Relaxed structures: SiC

Biaxial strain was applied to SiC in the (0001) plane. Positive strain is tensile. The atoms and the rest of the lattice relaxed, so that the only stress is the imposed one.

SiC (P63mc), -1.2% biaxial strain in the (0001) plane, relaxed in PBEsol (VASP):
{"group": "P6_3mc", "cell": {"a": 3.045, "c": 10.106}, "sites": [["C", "2a", 0, 0, 0.4992], ["C", "2b", "1/3", "2/3", 0.7498], ["Si", "2a", 0, 0, 0.3125], ["Si", "2b", "1/3", "2/3", 0.5625]]}

SiC (P63mc), -1.2% biaxial strain in the (0001) plane, relaxed in LDA (Quantum ESPRESSO):
{"group": "P6_3mc", "cell": {"a": 3.021, "c": 10.038}, "sites": [["C", "2a", 0, 0, 0.4992], ["C", "2b", "1/3", "2/3", 0.7497], ["Si", "2a", 0, 0, 0.3125], ["Si", "2b", "1/3", "2/3", 0.5626]]}

SiC (P63mc), -2.4% biaxial strain in the (0001) plane, relaxed in PBEsol (VASP):
{"group": "P6_3mc", "cell": {"a": 3.008, "c": 10.134}, "sites": [["C", "2a", 0, 0, 0.4988], ["C", "2b", "1/3", "2/3", 0.7493], ["Si", "2a", 0, 0, 0.313], ["Si", "2b", "1/3", "2/3", 0.563]]}

SiC (P63mc), -2.4% biaxial strain in the (0001) plane, relaxed in LDA (Quantum ESPRESSO):
{"group": "P6_3mc", "cell": {"a": 2.985, "c": 10.065}, "sites": [["C", "2a", 0, 0, 0.4987], ["C", "2b", "1/3", "2/3", 0.7492], ["Si", "2a", 0, 0, 0.313], ["Si", "2b", "1/3", "2/3", 0.563]]}

SiC (P63mc), -3.6% biaxial strain in the (0001) plane, relaxed in PBEsol (VASP):
{"group": "P6_3mc", "cell": {"a": 2.971, "c": 10.163}, "sites": [["C", "2a", 0, 0, 0.4983], ["C", "2b", "1/3", "2/3", 0.7487], ["Si", "2a", 0, 0, 0.3135], ["Si", "2b", "1/3", "2/3", 0.5635]]}

SiC (P63mc), -3.6% biaxial strain in the (0001) plane, relaxed in LDA (Quantum ESPRESSO):
{"group": "P6_3mc", "cell": {"a": 2.948, "c": 10.094}, "sites": [["C", "2a", 0, 0, 0.4982], ["C", "2b", "1/3", "2/3", 0.7487], ["Si", "2a", 0, 0, 0.3135], ["Si", "2b", "1/3", "2/3", 0.5635]]}

SiC (P63mc), -3.6% biaxial strain in the (0001) plane, other dimensions held, relaxed in PBEsol (VASP):
{"group": "P6_3mc", "cell": {"a": 2.971, "c": 10.072}, "sites": [["C", "2a", 0, 0, 0.4985], ["C", "2b", "1/3", "2/3", 0.749], ["Si", "2a", 0, 0, 0.3133], ["Si", "2b", "1/3", "2/3", 0.5633]]}

SiC (P63mc), -3.6% biaxial strain in the (0001) plane, other dimensions held, relaxed in LDA (Quantum ESPRESSO):
{"group": "P6_3mc", "cell": {"a": 2.948, "c": 10.012}, "sites": [["C", "2a", 0, 0, 0.4984], ["C", "2b", "1/3", "2/3", 0.7489], ["Si", "2a", 0, 0, 0.3133], ["Si", "2b", "1/3", "2/3", 0.5633]]}
